Relaxed structures: Co2Cu2AlGaAs2

Biaxial strain was applied to Co2Cu2AlGaAs2 in the (100) plane. Positive strain is tensile. Indices refer to the conventional cell of the ordered crystal (Pm). The atoms and the rest of the lattice relaxed, so that the only stress is the imposed one.

Co2Cu2AlGaAs2 (Pm), relaxed in PBE:
{"group": "Pm", "cell": {"a": 5.768, "b": 3.344, "c": 5.857, "beta": 90.31}, "sites": [["Al", "1a", 0.042, 0, 0.4173], ["As", "1a", 0.5923, 0, 0.0817], ["As", "1b", 0.4058, 0.5, 0.5792], ["Co", "1a", 0.277, 0, 0.8209], ["Co", "1b", 0.7222, 0.5, 0.3252], ["Cu", "1a", 0.7267, 0, 0.6825], ["Cu", "1b", 0.2723, 0.5, 0.1824], ["Ga", "1b", 0.9617, 0.5, 0.9108]]}

Co2Cu2AlGaAs2 (Pm), -1.2% biaxial strain in the (100) plane, relaxed in PBE:
{"group": "Pm", "cell": {"a": 5.786, "b": 3.304, "c": 5.854, "beta": 90.27}, "sites": [["Al", "1a", 0.5817, 0, 0.9586], ["As", "1a", 0.9195, 0, 0.4067], ["As", "1b", 0.422, 0.5, 0.5954], ["Co", "1a", 0.1774, 0, 0.7223], ["Co", "1b", 0.6736, 0.5, 0.2782], ["Cu", "1a", 0.3186, 0, 0.2749], ["Cu", "1b", 0.8188, 0.5, 0.7262], ["Ga", "1b", 0.0885, 0.5, 0.0377]]}

Co2Cu2AlGaAs2 (Pm), +1.2% biaxial strain in the (100) plane, relaxed in PBE:
{"group": "Pm", "cell": {"a": 5.686, "b": 3.384, "c": 5.927, "beta": 90.32}, "sites": [["Al", "1a", 0.0429, 0, 0.4169], ["As", "1a", 0.5906, 0, 0.0826], ["As", "1b", 0.4076, 0.5, 0.5802], ["Co", "1a", 0.2758, 0, 0.8188], ["Co", "1b", 0.7232, 0.5, 0.3233], ["Cu", "1a", 0.7285, 0, 0.6837], ["Cu", "1b", 0.2705, 0.5, 0.1839], ["Ga", "1b", 0.9608, 0.5, 0.9106]]}

Co2Cu2AlGaAs2 (Pm), +2.4% biaxial strain in the (100) plane, relaxed in PBE:
{"group": "Pm", "cell": {"a": 5.598, "b": 3.424, "c": 5.997, "beta": 90.31}, "sites": [["Al", "1a", 0.0442, 0, 0.4168], ["As", "1a", 0.5882, 0, 0.0833], ["As", "1b", 0.41, 0.5, 0.581], ["Co", "1a", 0.2738, 0, 0.816], ["Co", "1b", 0.7251, 0.5, 0.3208], ["Cu", "1a", 0.7308, 0, 0.6852], ["Cu", "1b", 0.2682, 0.5, 0.1859], ["Ga", "1b", 0.9597, 0.5, 0.9109]]}

Co2Cu2AlGaAs2 (Pm), +2.4% biaxial strain in the (100) plane, other dimensions held, relaxed in PBE:
{"group": "Pm", "cell": {"a": 5.768, "b": 3.424, "c": 5.997, "beta": 90.32}, "sites": [["Al", "1a", 0.0394, 0, 0.4165], ["As", "1a", 0.5897, 0, 0.0835], ["As", "1b", 0.4083, 0.5, 0.5807], ["Co", "1a", 0.2799, 0, 0.8176], ["Co", "1b", 0.719, 0.5, 0.323], ["Cu", "1a", 0.7286, 0, 0.6854], ["Cu", "1b", 0.2698, 0.5, 0.1854], ["Ga", "1b", 0.9653, 0.5, 0.908]]}
